Relaxed structures: RbAgO

In RbAgO, every Rb atom was replaced by Na, K or Cs. Each began in the structure of RbAgO, and the atoms and the lattice relaxed within its symmetry.

RbAgO (I4/mmm), relaxed in PBE (VASP):
{"group": "I4/mmm", "cell": {"a": 10.202, "c": 5.906}, "sites": [["Ag", "8h", 0.144, 0.144, 0.5], ["O", "8j", 0, 0.2871, 0.5], ["Rb", "8i", 0, 0.3143, 0]]}

KAgO (I4/mmm), relaxed in PBE (VASP):
{"group": "I4/mmm", "cell": {"a": 9.992, "c": 5.554}, "sites": [["Ag", "8h", 0.1475, 0.1475, 0.5], ["K", "8i", 0, 0.3209, 0], ["O", "8j", 0, 0.2932, 0.5]]}

CsAgO (I4/mmm), relaxed in PBE (VASP):
{"group": "I4/mmm", "cell": {"a": 10.416, "c": 6.306}, "sites": [["Ag", "8h", 0.1408, 0.1408, 0.5], ["Cs", "8i", 0, 0.3069, 0], ["O", "8j", 0, 0.2812, 0.5]]}

CsAgO (I4/mmm), held on the lattice of RbAgO, relaxed in PBE (VASP):
{"group": "I4/mmm", "cell": {"a": 10.202, "c": 5.906}, "sites": [["Ag", "8h", 0.1428, 0.1428, 0.5], ["Cs", "8i", 0, 0.3036, 0], ["O", "8j", 0, 0.2849, 0.5]]}
